Relaxed structures: FeAsS

Shear strain was applied to FeAsS between [100] and [010]. The strain is the decrease of the right angle between them, in hundredths of a radian. Only the atoms relaxed in the strained cells.

FeAsS (P21/c), +2.25% shear strain between [100] and [010], relaxed in PBEsol (Quantum ESPRESSO):
{"group": "P-1", "cell": {"a": 5.592, "b": 5.663, "c": 5.683, "alpha": 67.83, "beta": 89.51, "gamma": 88.71}, "sites": [["As", "2i", 0.1317, 0.853, 0.8724], ["As", "2i", 0.3662, 0.854, 0.3717], ["Fe", "2i", 0.0105, 0.2888, 0.7025], ["Fe", "2i", 0.4911, 0.2888, 0.2023], ["S", "2i", 0.1336, 0.3473, 0.3228], ["S", "2i", 0.3663, 0.3496, 0.8228]]}

FeAsS (P21/c), +4.5% shear strain between [100] and [010], relaxed in PBEsol (Quantum ESPRESSO):
{"group": "P-1", "cell": {"a": 5.593, "b": 5.664, "c": 5.684, "alpha": 67.82, "beta": 89.03, "gamma": 87.42}, "sites": [["As", "2i", 0.1305, 0.8524, 0.8731], ["As", "2i", 0.3653, 0.8544, 0.3717], ["Fe", "2i", 0.0114, 0.2888, 0.7025], ["Fe", "2i", 0.4918, 0.289, 0.202], ["S", "2i", 0.1334, 0.3461, 0.3229], ["S", "2i", 0.3663, 0.3506, 0.8229]]}

FeAsS (P21/c), +6.75% shear strain between [100] and [010], relaxed in PBEsol (Quantum ESPRESSO):
{"group": "P-1", "cell": {"a": 5.595, "b": 5.666, "c": 5.684, "alpha": 67.82, "beta": 88.54, "gamma": 86.13}, "sites": [["As", "2i", 0.1291, 0.8517, 0.8739], ["As", "2i", 0.3644, 0.8547, 0.3718], ["Fe", "2i", 0.0123, 0.2888, 0.7025], ["Fe", "2i", 0.4925, 0.2891, 0.2017], ["S", "2i", 0.1332, 0.3448, 0.3229], ["S", "2i", 0.3664, 0.3515, 0.823]]}
